Relaxed structures from a DFT study of Cu on Ti's site in TiO2 (I41/amd)

They can include metastable forms and reference structures, such as a clean host or a free molecule. Learned potentials proposed many of the starting structures, and made any amorphous part.

A periodic cell (CuO48Ti23, charge +1), relaxed in r2SCAN:
72
Lattice="0 0 9.58 -7.5551 7.5551 0 -9.4438 -1.8888 4.79" pbc="T T T"
Ti -3.813 2.83 1.133
Ti -7.56 6.593 1.262
O -5.664 2.833 1.579
O -9.458 6.613 1.626
O -3.748 2.829 3.139
O -7.539 2.816 3.184
O -11.338 6.582 3.193
O -7.563 6.585 3.202
Ti -5.682 -0.959 3.588
Ti -9.444 2.845 3.626
Ti -5.67 2.858 3.58
Ti -9.474 6.613 3.605
O -5.641 0.949 3.981
O -1.879 0.928 4.001
O -13.215 4.72 3.993
O -5.652 4.726 3.994
O -9.44 0.945 4.105
O -9.421 4.689 4.052
O -9.434 -0.933 5.608
O -5.682 -0.947 5.568
O -13.219 2.835 5.57
O -9.474 2.82 5.606
O -5.654 2.845 5.558
O -9.436 6.609 5.606
Ti -5.64 0.946 5.922
Cu -9.447 0.95 5.99
Ti -1.871 0.961 5.99
Ti -13.218 4.719 5.989
Ti -5.663 4.726 5.99
Ti -9.436 4.754 6.051
O -11.316 0.919 6.37
O -3.783 0.948 6.372
O -7.569 0.983 6.369
O -15.107 4.721 6.407
O -11.334 4.74 6.407
O -7.543 4.729 6.418
O -9.443 0.947 7.872
O -5.695 0.934 7.938
O -1.901 0.947 7.972
O -13.22 4.711 7.983
O -9.435 4.726 7.997
O -5.659 4.733 7.983
Ti -11.351 0.942 8.347
Ti -7.534 0.94 8.346
Ti -3.779 0.921 8.364
Ti -15.097 4.731 8.385
Ti -11.342 4.709 8.391
Ti -7.529 4.72 8.404
O -7.56 -0.941 8.78
O -11.315 2.825 8.785
O -7.548 2.846 8.796
O -3.787 2.826 8.769
O -11.337 6.604 8.783
O -7.556 6.641 8.83
O -11.312 0.941 10.344
O -7.596 0.946 10.342
O -3.796 0.934 10.348
O -15.124 4.729 10.373
O -11.332 4.716 10.374
O -7.571 4.727 10.393
Ti -7.556 -0.944 10.776
Ti -11.33 2.829 10.774
Ti -7.573 2.817 10.774
Ti -11.337 6.607 10.774
O -9.446 -0.905 11.214
O -5.674 -0.929 11.18
O -13.215 2.834 11.181
O -9.442 2.81 11.212
O -7.56 -0.942 12.768
O -11.325 2.819 12.767
Ti -9.442 -0.964 13.208
Ti -13.206 2.844 13.164

A periodic cell (CuO48Ti23, charge -2, atomic moments summing to 1 μB), relaxed in r2SCAN:
72
Lattice="0 0 9.58 -7.5551 7.5551 0 -9.4438 -1.8888 4.79" pbc="T T T"
Ti -3.727 2.816 1.241
Ti -7.577 6.663 1.189
O -5.667 2.823 1.625
O -9.463 6.596 1.623
O -3.808 2.814 3.225
O -7.567 2.858 3.198
O -11.356 6.59 3.206
O -7.571 6.64 3.208
Ti -5.692 -0.954 3.613
Ti -9.452 2.76 3.616
Ti -5.673 2.817 3.597
Ti -9.458 6.581 3.625
O -9.468 0.931 3.701
O -5.718 0.928 4.02
O -1.956 0.925 4.032
O -13.241 4.706 4.025
O -9.449 4.727 4.001
O -5.683 4.711 4.02
O -9.459 -0.968 5.544
O -9.459 2.823 5.546
O -5.685 -0.962 5.603
O -13.243 2.819 5.604
O -5.691 2.819 5.6
O -9.48 6.584 5.601
Ti -5.748 0.937 6.031
Ti -1.925 0.899 6.012
Ti -9.457 4.639 5.977
Ti -13.237 4.71 6.01
Ti -5.686 4.707 6.011
Cu -9.454 0.931 6.12
O -3.809 0.927 6.417
O -15.125 4.718 6.418
O -11.35 4.705 6.414
O -7.572 4.717 6.416
O -11.346 0.93 6.467
O -7.568 0.93 6.468
O -5.673 0.943 8.012
O -1.915 0.882 7.985
O -13.239 4.696 7.991
O -9.466 4.664 7.996
O -5.681 4.692 7.999
O -9.46 0.913 8.271
Ti -11.31 0.917 8.423
Ti -7.612 0.938 8.426
Ti -3.809 0.931 8.39
Ti -15.133 4.714 8.404
Ti -11.346 4.699 8.407
Ti -7.578 4.726 8.413
O -7.519 -0.967 8.824
O -11.383 2.823 8.822
O -7.544 2.823 8.825
O -3.746 2.821 8.814
O -11.352 6.592 8.806
O -7.583 6.578 8.792
O -11.378 0.928 10.436
O -7.548 0.929 10.435
O -3.8 0.926 10.389
O -15.119 4.697 10.39
O -11.368 4.716 10.386
O -7.55 4.716 10.392
Ti -7.593 -0.948 10.804
Ti -11.333 2.806 10.801
Ti -7.556 2.849 10.802
Ti -11.353 6.598 10.798
O -9.463 -0.998 11.158
O -5.678 -0.959 11.212
O -13.246 2.824 11.209
O -9.46 2.865 11.162
O -7.57 -1.005 12.779
O -11.357 2.863 12.778
Ti -9.473 -0.896 13.198
Ti -13.234 2.815 13.191

A periodic cell (CuO48Ti23, charge -2, atomic moments summing to 1 μB), relaxed in r2SCAN:
72
Lattice="0 0 9.58 -7.5551 7.5551 0 -9.4438 -1.8888 4.79" pbc="T T T"
Ti -3.723 2.832 1.214
Ti -7.566 6.678 1.172
O -5.666 2.841 1.604
O -9.453 6.607 1.602
O -3.805 2.828 3.208
O -7.56 2.87 3.168
O -11.339 6.599 3.184
O -7.556 6.639 3.183
Ti -5.671 -0.937 3.585
Ti -9.434 2.795 3.578
Ti -5.653 2.835 3.573
Ti -9.447 6.601 3.608
O -9.431 0.941 3.714
O -5.703 0.941 3.993
O -1.928 0.943 4
O -13.211 4.719 3.998
O -9.433 4.731 3.986
O -5.669 4.732 3.99
O -9.48 -0.941 5.535
O -9.434 2.828 5.531
O -5.664 -0.945 5.572
O -13.255 2.836 5.576
O -5.69 2.842 5.574
O -9.48 6.6 5.568
Cu -9.443 0.935 5.853
Ti -1.919 0.939 5.976
Ti -5.728 0.95 6.003
Ti -13.225 4.722 5.978
Ti -9.441 4.658 5.96
Ti -5.671 4.728 5.976
O -7.537 0.929 6.44
O -3.794 0.95 6.389
O -11.361 0.958 6.443
O -11.338 4.71 6.384
O -15.114 4.755 6.388
O -7.558 4.754 6.393
O -1.895 0.906 7.949
O -5.647 0.956 7.994
O -13.222 4.708 7.963
O -9.449 4.68 7.969
O -5.664 4.705 7.971
O -9.447 0.934 8.251
Ti -11.281 0.94 8.364
Ti -3.801 0.946 8.365
Ti -7.619 0.956 8.363
Ti -15.115 4.735 8.378
Ti -11.328 4.715 8.38
Ti -7.554 4.731 8.394
O -7.502 -0.945 8.797
O -11.359 2.836 8.796
O -7.522 2.839 8.788
O -3.72 2.837 8.787
O -11.317 6.605 8.778
O -7.554 6.604 8.774
O -11.365 0.945 10.412
O -3.794 0.941 10.362
O -7.554 0.952 10.416
O -15.103 4.721 10.36
O -11.367 4.73 10.356
O -7.547 4.739 10.36
Ti -7.568 -0.921 10.77
Ti -11.326 2.818 10.77
Ti -7.547 2.846 10.772
Ti -11.335 6.613 10.769
O -9.448 -0.985 11.133
O -9.451 2.889 11.136
O -5.66 -0.929 11.183
O -13.234 2.847 11.18
O -7.551 -0.996 12.748
O -11.34 2.86 12.751
Ti -9.459 -0.912 13.137
Ti -13.218 2.826 13.164

A periodic cell (CuO96Ti47, charge -3), relaxed in r2SCAN:
144
Lattice="0 -7.5551 9.58 0 7.5551 9.58 -11.3326 -7.5551 0" pbc="T T T"
O -3.779 -2.83 0.793
Ti -7.61 -4.723 1.243
Ti -0.002 -0.893 1.16
O -5.649 -4.721 1.619
O -1.896 -0.947 1.61
O -7.518 -4.719 3.231
O -3.764 -4.721 3.193
O -3.782 -0.943 3.188
O 0 -0.913 3.197
Ti -9.455 -8.488 3.596
Ti -9.498 -4.717 3.572
Ti -5.678 -4.72 3.591
Ti -5.667 -0.943 3.596
Ti -1.879 -0.938 3.597
O -9.407 -6.614 4.01
O -5.653 -6.613 4.008
O -5.649 -2.828 4.009
O -1.885 -2.831 3.998
O -1.928 0.94 4.01
O -9.428 -8.495 5.581
O -9.385 -4.721 5.63
O -5.665 -4.721 5.594
O -1.885 -4.719 5.59
O -5.668 -0.943 5.588
O -1.905 -0.942 5.581
O -1.949 2.833 5.629
Ti -9.457 -10.371 5.989
Ti -9.447 -6.585 5.985
Ti -5.663 -6.608 5.994
Ti -9.437 -2.839 5.988
Ti -5.654 -2.833 5.994
Ti -1.863 -2.831 5.993
Ti -1.899 0.953 5.989
O 0.001 -2.786 6.348
O -7.544 -6.628 6.404
O -3.78 -6.605 6.398
O -7.543 -2.816 6.402
O -3.777 -2.834 6.398
O -3.792 0.93 6.402
O 0.001 0.953 6.376
O -0.003 4.713 6.376
O -9.438 -10.347 7.968
O -9.437 -6.602 7.975
O -5.659 -6.602 7.985
O -1.896 -6.649 7.968
O -9.435 -2.839 7.974
O -5.659 -2.841 7.983
O -1.894 -2.794 7.967
O -5.675 0.954 7.983
O -1.899 0.953 7.974
O -1.898 4.714 7.974
Ti -11.328 -10.443 8.413
Ti -7.567 -10.4 8.391
Ti -7.555 -6.614 8.383
Ti -3.767 -6.597 8.391
Ti -0.005 -6.558 8.413
Ti -7.553 -2.835 8.383
Ti -3.764 -2.838 8.389
Ti -3.782 0.948 8.384
Ti -0.001 0.934 8.391
Ti -7.57 0.951 8.389
Ti -0.001 4.733 8.391
O -0.002 -4.721 8.471
O -0.004 -0.912 8.75
O 0 6.58 8.749
O -7.545 -8.496 8.794
O -3.788 -8.502 8.794
O -7.548 -4.724 8.79
O -3.746 -4.718 8.787
O -7.546 -0.95 8.793
O -3.788 -0.937 8.793
O -3.786 2.836 8.791
O -0.001 2.834 8.78
O -11.327 -10.342 10.31
O -0.003 -6.655 10.31
O -7.552 -10.385 10.374
O -7.556 -6.612 10.373
O -3.787 -6.613 10.374
O -7.555 -2.833 10.372
O -3.783 -2.827 10.374
O -7.549 0.939 10.374
O -3.779 0.945 10.372
O -0.001 0.956 10.357
O -0.001 4.713 10.358
Ti 0 -0.993 10.739
Ti -7.561 -8.504 10.782
Ti -3.775 -8.493 10.782
Ti -7.545 -4.723 10.786
Ti -3.725 -4.72 10.822
Cu -0.001 -4.719 10.796
Ti -7.56 -0.941 10.781
Ti -3.774 -0.947 10.781
Ti -3.79 2.835 10.785
Ti -0.001 2.835 10.763
O -9.438 -8.493 11.19
O -5.668 -8.499 11.191
O -9.445 -4.72 11.19
O -5.686 -4.721 11.199
O -9.439 -0.946 11.19
O -5.667 -0.945 11.191
O -1.895 -0.942 11.19
O -1.89 2.834 11.19
O -9.397 -12.281 11.252
O -1.938 -4.724 11.251
O -7.552 -8.5 12.769
O -7.57 -4.72 12.773
O -3.816 -4.718 12.811
O -0.001 -0.973 12.777
O -7.552 -0.944 12.767
O -3.782 -0.942 12.767
O -0.001 2.834 12.77
O -0.001 -4.72 13.097
Ti -9.455 -8.504 13.176
Ti -9.45 -4.719 13.173
Ti -5.655 -4.721 13.17
Ti -1.834 -4.726 13.152
Ti -1.879 -0.955 13.175
Ti -5.667 -0.943 13.175
Ti -1.884 2.831 13.174
O -9.407 -10.382 13.59
O -9.448 -6.611 13.578
O -5.683 -6.613 13.588
O -9.447 -2.828 13.579
O -5.681 -2.828 13.588
O -1.927 -2.828 13.589
O -1.887 0.941 13.579
O -9.43 -8.501 15.161
O -9.448 -4.723 15.17
O -5.671 -4.721 15.174
O -5.667 -0.943 15.168
O -1.907 -0.948 15.161
Ti -9.472 -6.61 15.572
Ti -5.681 -6.608 15.574
Ti -1.888 -2.856 15.564
Ti -5.671 -2.834 15.574
Ti -1.878 0.931 15.57
O -0.002 0.898 15.928
O -7.557 -6.609 15.978
O -7.554 -2.837 15.978
O -3.791 -2.816 15.983
O -9.44 -6.647 17.548
O -5.676 -2.841 17.565
Ti -3.779 -2.829 17.963
O -7.588 -4.724 18.367

A periodic cell (CuO96Ti47, charge -1, atomic moments summing to 1.9 μB), relaxed in r2SCAN:
144
Lattice="0 -7.5551 9.58 0 7.5551 9.58 -11.3326 -7.5551 0" pbc="T T T"
O -3.781 -2.832 0.788
Ti -7.585 -4.725 1.192
Ti -0.001 -0.919 1.201
O -5.665 -4.721 1.604
O -1.896 -0.953 1.61
O -7.554 -4.724 3.185
O -3.778 -4.723 3.187
O -3.779 -0.949 3.186
O 0 -0.942 3.192
Ti -9.444 -8.496 3.595
Ti -9.462 -4.718 3.56
Ti -5.675 -4.722 3.582
Ti -5.666 -0.944 3.591
Ti -1.888 -0.947 3.594
O -9.434 -6.614 4
O -5.667 -6.611 3.999
O -5.667 -2.833 3.998
O -1.886 -2.837 4
O -1.896 0.938 3.999
O -9.448 -8.497 5.584
O -9.456 -4.72 5.579
O -5.667 -4.722 5.579
O -1.89 -4.723 5.583
O -5.667 -0.944 5.58
O -1.886 -0.945 5.583
O -1.878 2.831 5.579
Ti -9.452 -10.385 5.991
Ti -9.447 -6.601 5.982
Ti -5.664 -6.609 5.987
Ti -9.447 -2.837 5.983
Ti -5.664 -2.835 5.987
Ti -1.88 -2.834 5.991
Ti -1.885 0.949 5.983
O -7.554 -6.607 6.392
O -3.777 -6.609 6.391
O -7.554 -2.835 6.392
O -3.776 -2.832 6.39
O 0.001 -2.843 6.398
O -3.778 0.948 6.392
O 0 0.943 6.395
O 0 4.725 6.395
O -9.439 -10.381 7.975
O -9.442 -6.609 7.975
O -5.668 -6.61 7.972
O -1.893 -6.619 7.975
O -9.443 -2.836 7.975
O -5.667 -2.834 7.972
O -1.893 -2.824 7.974
O -5.665 0.944 7.972
O -1.889 0.945 7.975
O -1.89 4.719 7.975
Ti -11.331 -10.406 8.419
Ti -7.556 -10.391 8.381
Ti -7.557 -6.612 8.381
Ti -3.776 -6.607 8.381
Ti -0.001 -6.592 8.42
Ti -7.556 -2.837 8.38
Ti -3.774 -2.829 8.38
Ti -7.558 0.941 8.38
Ti -3.776 0.948 8.381
Ti 0.001 0.939 8.391
Ti 0 4.728 8.392
O -11.331 -8.497 8.788
O -7.551 -8.499 8.786
O -3.778 -8.5 8.786
O -11.331 -4.722 8.786
O -7.552 -4.724 8.788
O -3.773 -4.718 8.782
O 0.001 -4.721 8.778
O -7.552 -0.95 8.786
O -3.778 -0.938 8.786
O -3.778 2.836 8.788
O 0 6.609 8.788
O -7.545 -10.383 10.363
O -7.554 -6.612 10.368
O -3.79 -6.615 10.363
O 0.001 -6.632 10.374
O -7.553 -2.837 10.368
O -3.786 -2.823 10.363
O -0.002 -2.811 10.374
O -7.548 0.934 10.363
O -3.781 0.949 10.368
O -0.001 0.948 10.369
O -0.001 4.719 10.369
Ti -11.331 -8.523 10.781
Ti -7.554 -8.501 10.776
Ti -3.777 -8.497 10.776
Ti -7.547 -4.725 10.78
Ti -3.749 -4.719 10.772
Cu -0.001 -4.72 10.779
Ti -7.555 -0.948 10.777
Ti -3.776 -0.941 10.777
Ti -3.785 2.836 10.78
Ti 0 2.834 10.774
O -9.424 -12.274 11.183
O -9.436 -8.488 11.19
O -5.666 -8.499 11.186
O -9.441 -4.72 11.186
O -5.667 -4.721 11.184
O -1.91 -4.723 11.183
O -9.436 -0.956 11.192
O -5.666 -0.944 11.187
O -1.895 -0.931 11.192
O -1.891 2.834 11.186
O -7.552 -8.497 12.766
O -7.553 -4.723 12.767
O -3.778 -4.721 12.764
O 0.001 -4.722 12.779
O -7.552 -0.948 12.767
O -3.779 -0.942 12.767
O 0.001 -0.948 12.772
O 0.001 2.832 12.767
Ti -1.869 -4.725 13.14
Ti -9.443 -8.496 13.174
Ti -9.443 -4.719 13.173
Ti -5.656 -4.722 13.162
Ti -5.666 -0.944 13.171
Ti -1.888 -0.947 13.175
Ti -1.889 2.831 13.173
O -9.432 -10.381 13.579
O -9.442 -6.607 13.58
O -5.662 -6.611 13.578
O -9.443 -2.833 13.581
O -5.663 -2.833 13.578
O -1.896 -2.83 13.58
O -1.886 0.944 13.581
O -9.449 -8.498 15.163
O -9.444 -4.72 15.163
O -5.667 -4.722 15.158
O -5.667 -0.944 15.161
O -1.886 -0.947 15.164
Ti -9.452 -6.609 15.571
Ti -5.668 -6.609 15.567
Ti -5.668 -2.835 15.567
Ti -1.885 -2.842 15.562
Ti -1.88 0.941 15.571
O -7.556 -6.61 15.97
O -7.555 -2.833 15.971
O -3.778 -2.835 15.973
O 0 0.956 15.978
O -9.44 -6.621 17.554
O -5.664 -2.835 17.552
Ti -3.775 -2.831 17.961
O -7.557 -4.725 18.362

A periodic cell (CuO96Ti47, charge +1), relaxed in r2SCAN:
144
Lattice="0 -7.5551 9.58 0 7.5551 9.58 -11.3326 -7.5551 0" pbc="T T T"
O -3.731 -2.825 0.81
Ti -7.588 -4.731 1.209
O -5.694 -4.716 1.588
O -1.847 -0.82 1.605
O -7.545 -4.722 3.199
O -3.791 -4.712 3.177
O -0.002 -0.969 3.234
O -3.765 -0.948 3.179
Ti -9.434 -8.485 3.63
Ti -5.664 -4.718 3.595
Ti -5.665 -0.95 3.589
Ti -1.901 -0.922 3.624
Ti -9.389 -4.715 3.681
O -5.675 -6.612 3.995
O -5.661 -2.832 4.004
O -1.896 -2.829 3.982
O -1.901 0.95 4.046
O -9.437 -6.606 4.052
O -9.446 -8.508 5.598
O -5.699 -4.721 5.574
O -1.901 -4.728 5.566
O -5.657 -0.947 5.58
O -1.894 -0.948 5.595
O -9.446 -4.712 5.664
O -1.888 2.844 5.652
Ti -9.458 -10.409 5.989
Ti -9.444 -6.623 6.025
Ti -5.697 -6.611 5.975
Ti -9.421 -2.818 6.015
Ti -5.656 -2.835 5.994
Ti -1.88 -2.839 5.982
Ti -5.638 0.943 5.973
Ti -1.893 0.944 6.019
O -7.562 -6.624 6.412
O -3.811 -6.589 6.369
O -3.782 -2.86 6.394
O -0.004 -2.87 6.357
O -7.551 -2.821 6.425
O -3.774 0.936 6.411
O -0.003 0.941 6.414
O -0.001 4.77 6.438
O -1.908 -6.727 7.902
O -9.446 -10.355 7.957
O -9.441 -6.605 8.007
O -5.665 -6.592 7.977
O -5.657 -2.856 7.992
O -9.451 -2.787 8.018
O -1.892 -2.775 7.954
O -1.897 0.949 8.005
O -5.676 0.963 7.975
O -1.884 4.767 8.013
Ti -7.571 -10.398 8.382
Ti -7.548 -6.616 8.403
Ti -3.787 -6.611 8.375
O -0.05 -4.79 8.384
Ti -7.539 -2.83 8.401
Ti -3.764 -2.837 8.382
Ti -0.006 -2.747 8.394
Ti -7.558 0.941 8.368
Ti -3.792 0.943 8.402
Ti -0.004 0.959 8.377
Ti 0 4.685 8.377
O -11.326 -8.47 8.746
O -7.54 -8.507 8.793
O -3.812 -8.498 8.797
O -7.555 -4.719 8.8
O -3.698 -4.731 8.792
O -7.526 -0.942 8.798
O -3.804 -0.948 8.795
O -3.781 2.837 8.8
O -0.001 2.844 8.808
O -0.002 6.652 8.962
O -11.169 -13.119 9.583
O -0.009 -2.844 10.257
O -7.587 -10.406 10.375
O -7.543 -6.617 10.381
O -3.782 -6.605 10.362
O -7.602 -2.825 10.391
O -3.738 -2.849 10.376
O -3.792 0.942 10.381
O -0.003 0.899 10.371
O -7.568 0.95 10.364
O -0.004 4.636 10.449
Ti -7.547 -8.512 10.776
Ti -3.767 -8.488 10.779
Ti -7.541 -4.724 10.775
Ti -3.743 -4.729 10.787
Ti -3.791 -0.952 10.776
Ti -0.004 -1.05 10.772
Ti -7.571 -0.933 10.78
Ti -0.003 2.692 10.828
Ti -3.793 2.833 10.775
Ti -0.001 6.354 10.867
Cu -11.328 -12.321 11.196
O -9.443 -8.526 11.176
O -5.652 -8.515 11.179
O -9.439 -4.755 11.185
O -5.639 -4.712 11.163
O -5.684 -0.957 11.18
O -1.894 -0.964 11.176
O -9.488 -0.825 11.187
O -1.895 2.8 11.186
O -9.5 -12.33 11.337
O -1.818 -4.826 11.306
O -7.542 -8.504 12.755
O -7.539 -4.716 12.756
O -3.78 -4.716 12.766
O -0.002 -1.013 12.761
O -7.57 -0.944 12.761
O -3.792 -0.947 12.755
O -0.001 2.801 12.779
O -0.001 -4.61 13.003
Ti -9.438 -8.517 13.154
Ti -9.429 -4.71 13.16
Ti -5.666 -4.717 13.171
Ti -1.933 -4.71 13.245
Ti -1.898 -0.961 13.156
Ti -5.67 -0.95 13.17
Ti -1.904 2.847 13.164
O -9.413 -6.619 13.531
O -1.923 0.936 13.537
O -9.372 -10.381 13.622
O -5.652 -6.612 13.571
O -9.437 -2.83 13.56
O -5.67 -2.832 13.581
O -1.962 -2.828 13.614
O -9.415 -8.499 15.146
O -9.438 -4.726 15.143
O -1.923 -0.947 15.146
O -5.635 -4.72 15.15
O -5.678 -0.948 15.161
Ti -9.369 -6.621 15.496
Ti -1.969 0.939 15.496
Ti -5.68 -2.836 15.573
Ti -1.913 -2.814 15.595
O -0.007 0.874 15.813
O -7.524 -6.584 15.941
O -7.554 -2.859 15.974
O -3.784 -2.823 16.003
O -9.432 -6.726 17.458
O -5.678 -2.859 17.57
Ti -0.012 0.768 17.671
Ti -3.796 -2.828 17.979
O -7.634 -4.735 18.375

A periodic cell (CuO96Ti47, charge +3), relaxed in r2SCAN:
144
Lattice="0 -7.5551 9.58 0 7.5551 9.58 -11.3326 -7.5551 0" pbc="T T T"
O -3.697 -2.815 0.796
O -10.67 -6.342 1.096
Ti -7.351 -4.728 1.116
O -5.626 -4.672 1.557
O -1.855 -0.781 1.594
O -7.706 -4.703 3.015
O -11.329 -8.566 3.217
O -3.807 -4.715 3.186
O -3.771 -0.934 3.17
Ti -9.43 -8.499 3.615
Ti -5.659 -4.703 3.604
Ti -1.9 -0.903 3.599
Ti -9.475 -4.716 3.696
O -9.512 -6.605 4
O -5.749 -6.584 3.969
O -5.726 -2.83 3.978
O -1.91 -2.816 3.988
O -1.819 0.978 3.998
O -5.702 -4.707 5.543
O -9.454 -8.5 5.592
O -9.49 -4.71 5.566
O -1.897 -4.706 5.582
O -5.66 -0.939 5.566
O -1.91 -0.92 5.573
O -1.847 2.858 5.572
Ti -9.465 -10.4 5.992
Ti -9.458 -6.642 6.004
Ti -5.709 -6.603 5.971
Ti -9.448 -2.766 6.001
Ti -5.687 -2.808 5.982
Ti -1.918 -2.81 5.975
Ti -1.892 0.967 5.982
O -7.583 -6.594 6.384
O -3.811 -6.577 6.369
O -7.581 -2.835 6.398
O -3.802 -2.835 6.379
O -0.021 -2.839 6.396
O -0.009 0.943 6.408
O -3.772 0.984 6.38
O -0.011 4.749 6.424
O -9.477 -10.471 7.971
O -9.459 -6.621 7.979
O -5.693 -6.604 7.953
O -1.922 -6.635 7.964
O -9.471 -2.769 7.998
O -5.686 -2.826 7.966
O -1.911 -2.8 7.963
O -5.662 0.936 7.959
O -1.893 0.951 7.979
O -1.889 4.782 7.989
Ti -7.59 -10.39 8.365
Ti -7.565 -6.619 8.39
Ti -3.808 -6.617 8.376
Ti -7.568 -2.838 8.386
Ti -3.794 -2.808 8.37
Ti -0.034 -2.791 8.373
Ti -7.544 0.924 8.352
Ti -3.785 0.954 8.383
Ti -0.018 0.952 8.366
Ti -0.022 4.72 8.366
O -7.573 -8.516 8.79
O -3.804 -8.491 8.781
O -7.583 -4.724 8.784
O -3.781 -4.712 8.774
O -0.011 -0.964 8.795
O -7.561 -0.939 8.786
O -3.792 -0.931 8.782
O -3.773 2.848 8.789
O 0 2.854 8.794
O -0.227 -4.755 8.914
O -0.018 6.756 8.953
O -11.218 -10.37 10.354
O -7.713 -10.427 10.372
O -7.536 -6.62 10.365
O -3.851 -6.604 10.351
O -7.576 -2.835 10.37
O -3.772 -2.821 10.359
O -7.554 0.944 10.372
O -0.013 0.928 10.369
O -3.777 0.957 10.366
O -0.034 4.686 10.41
Ti -3.832 -4.704 10.717
Ti -7.567 -8.516 10.772
Ti -3.777 -8.48 10.77
Ti -11.308 -4.799 10.807
Ti -7.559 -4.733 10.765
Cu -0.134 -4.591 10.773
Ti -7.547 -0.958 10.772
Ti -3.785 -0.932 10.769
Ti -0.012 -0.936 10.833
Ti -3.684 2.848 10.753
O -9.706 -12.939 10.873
Ti -0.003 6.416 10.857
O -5.673 -8.563 11.166
O -9.448 -8.446 11.2
O -1.913 -4.826 11.196
O -9.445 -4.737 11.184
O -5.667 -4.696 11.171
O -1.895 -0.961 11.187
O -9.452 -0.93 11.178
O -5.675 -0.949 11.174
O -1.872 2.81 11.2
O -11.299 -12.056 12.633
O -3.758 -4.709 12.747
O -7.554 -8.473 12.761
O -11.329 -4.719 12.773
O -7.547 -4.723 12.755
O -7.569 -0.941 12.76
O -3.793 -0.898 12.763
O -0.007 -0.945 12.774
Ti -9.431 -8.48 13.17
Ti -5.67 -8.49 13.153
Ti -9.436 -4.709 13.177
Ti -5.679 -4.704 13.179
Ti -1.93 -4.689 13.167
Ti -5.673 -0.934 13.169
Ti -1.915 -0.928 13.178
Ti -1.891 2.854 13.201
O -9.418 -10.359 13.598
O -9.44 -6.596 13.59
O -5.646 -6.6 13.565
O -9.432 -2.831 13.579
O -5.662 -2.82 13.576
O -1.925 -2.81 13.586
O -1.896 0.959 13.581
O -5.671 -0.928 15.15
O -9.475 -8.473 15.182
O -9.446 -4.713 15.16
O -5.688 -4.71 15.151
O -1.897 -0.925 15.166
Ti -5.641 -6.603 15.548
Ti -9.408 -6.585 15.562
Ti -5.681 -2.82 15.571
Ti -1.914 -2.809 15.571
Ti -1.959 0.955 15.562
O -7.551 -6.625 15.96
O -7.572 -2.813 15.975
O -3.786 -2.842 15.979
O -0.01 0.981 15.995
O -9.445 -6.535 17.558
O -5.68 -2.817 17.56
Ti -0.011 0.976 17.856
Ti -3.802 -2.817 17.964
O -7.48 -4.732 18.333
